LiO2Br (P42/ncm)

This crystal was built from LiO2Cl (P42/ncm) by replacing Cl by Br.

We optimised the atoms and lattice with plane-wave rev-vdW-DF2 in VASP, keeping the symmetry. We then ran the hybrid HSE06+D3(BJ) (VASP) on the result. For comparison we relaxed it with the machine-learned potential SevenNet-l3i5+D3(BJ) and r2SCAN+D3(BJ) (VASP).

Computing times, on virtual CPUs of a shared Intel Xeon server
Method | k-points | One run
rev-vdW-DF2 (VASP) | 5×5×3 | 2.5 min on 8 CPUs
r2SCAN+D3(BJ) (VASP) | 5×5×3 | 3.9 min on 2 CPUs
HSE06+D3(BJ) (VASP) | 3×3×2 | 3.1 min on 12 CPUs
RS-DDH (VASP) | 3×3×2 | 2.9 min on 12 CPUs
SevenNet-l3i5+D3(BJ) | n/a | 1.6 s on 1 CPU
One run is the wall time to compute the 16-atom cell from scratch, at fixed geometry with those k-points, plus any analysis of its bands, orbitals and charges, which differs between methods. One run of RS-DDH (VASP) leaves out the run for its permittivity.

The formation energy's elemental references include the Br2 molecule.

The crystal is tetragonal, P42/ncm (No. 138, origin choice 1), with a = 4.847 Å, c = 9.581 Å. Its sites are Li 4b (0, 0, 0); O 8i (0.204, 0.296, 0.096); Br 4e (0, 1/2, 0.212). Li has 4 O at 1.97 Å.

At 0 K, rev-vdW-DF2 finds almost no stiffness against one strain.

Property | Method and value
Band gap (eV) | rev-vdW-DF2 gives 1.25, HSE06+D3(BJ) gives 2.92, r2SCAN+D3(BJ) gives 1.93
Formation energy (eV/atom) | rev-vdW-DF2 gives −0.926, SevenNet-l3i5+D3(BJ) gives −0.848, r2SCAN+D3(BJ) gives −0.883
Volume per atom (Å³) | rev-vdW-DF2 gives 14.07, SevenNet-l3i5+D3(BJ) gives 13.97, r2SCAN+D3(BJ) gives 13.80
Bulk modulus (GPa) | SevenNet-l3i5+D3(BJ) gives 39
Harmonic-mean electron mass (m_e) | r2SCAN+D3(BJ) gives 0.991
Highest TO phonon at Γ (cm⁻¹) | rev-vdW-DF2 gives 685, SevenNet-l3i5+D3(BJ) gives 656

In rev-vdW-DF2 the valence edge is mainly O p and Br p; the conduction edge is mainly O p and Br p. The hybrid RS-DDH in the program VASP disagrees on the band gap, giving 3.77 eV.